Crystal record: RhPtAl2 (Cmmm)

This crystal was derived from IrPtAl2 (Cmmm) by replacing Ir by Rh.

Method
Our DFT code relaxed the cell in r2SCAN, with our DFT code's soft PAW datasets, plane waves to 500 eV, Gaussian smearing of 0.1 eV. A copy was also relaxed with the hybrid HSE06 (our DFT code).

Computing times, on virtual CPUs of a shared AMD EPYC server
Method | k-points | One run
r2SCAN (our DFT code) | 8×8×12 | 31 s on 1 CPU
r2SCAN (VASP) | 8×8×12 | not given
r2SCAN+SOC (our DFT code) | 8×8×12 | 48 s on 1 CPU
HSE06 (our DFT code) | 7×7×10 | 39 s on 2 CPUs
HSEsol (our DFT code) | 7×7×10 | 40 s on 2 CPUs
PBEsol+DMFT (w2dynamics) | 18×12×12 | not given
One run is the wall time to compute the 4-atom cell from scratch, at fixed geometry with those k-points, plus any analysis of its bands, orbitals and charges, which differs between methods. DMFT's k-points and times are for primitive cells, which can have fewer atoms, and one run covers its bands and all the iterations of its loop.

The plasma energy is the unscreened one, from the bands' slopes on the Fermi surface, which was sampled on a fine grid of its own, and not on the k-mesh. It is not the plasmon's energy, which is shifted by transitions between bands. Among metals that have been measured, Drude fits to optical data mostly come within 10% of such values for simple and noble metals. They are up to about 40% lower for transition metals and their compounds, and lower still for strongly correlated ones. The mean over directions is a root mean square. Spin-orbit coupling can matter with Pt: in tests on metals with 5d elements, it lowered the plasma energy by 5% typically and 17% at most. The product ρλ of resistivity and mean free path follows from the Fermi surface alone, which was sampled on a fine grid of its own, and not on the k-mesh. It assumes one mean free path λ for all electrons, and gives neither ρ nor λ by itself. The smaller it is, the less resistivity a thin film's or wire's surfaces add. As a guide to real films it is rough: among metals that have been measured, fits to resistivity against thickness match it for some, and are larger for most, at times tenfold. The mean over directions is a harmonic one. Spin-orbit coupling can matter with Pt: in tests on W and Pt, it raised ρλ by 10 to 25%. HSE06 tends to make a metal's bands too wide and its moments too large, so a GGA is often nearer to measurement.

Properties
Method | Formation energy (eV/atom) | Volume per atom (Å³) | Drude plasma energy (mean over directions), in eV | Resistivity times mean free path, ρλ (mean over directions), in 10⁻¹⁶ Ω m²
r2SCAN | −1.070 | 13.82 | 6.55 | 11.1
HSE06 | −1.219 | 13.75 | n/a | n/a

It has no band gap in r2SCAN. It has none in HSE06 or HSEsol either. Dynamical mean-field theory (PBEsol+DMFT in w2dynamics; U = 4.5 eV and J = 0.67 eV on Rh d) describes the paramagnet at 600 K. Such results depend on U and J. The paramagnet is a Fermi liquid. It has a mass enhancement of 1.0 and no large unscreened d moment.

Stability
At 0 K, PBEsol in our DFT code finds an imaginary vibration in a supercell of 864 atoms, which may only come from too few k-points, though N12 in the program VASP finds no imaginary vibration at the zone centre.

Structure
The crystal is orthorhombic (Cmmm). Its primitive cell in JSON:
{"lattice_angstrom": [[2.8728, -3.2913, 0.0], [2.8728, 3.2913, 0.0], [0.0, 0.0, 2.9225]], "species": ["Al", "Al", "Rh", "Pt"], "fractional": [[0.0, 0.5, 0.5], [0.5, 0.0, 0.5], [0.0, 0.0, 0.0], [0.5, 0.5, 0.0]]}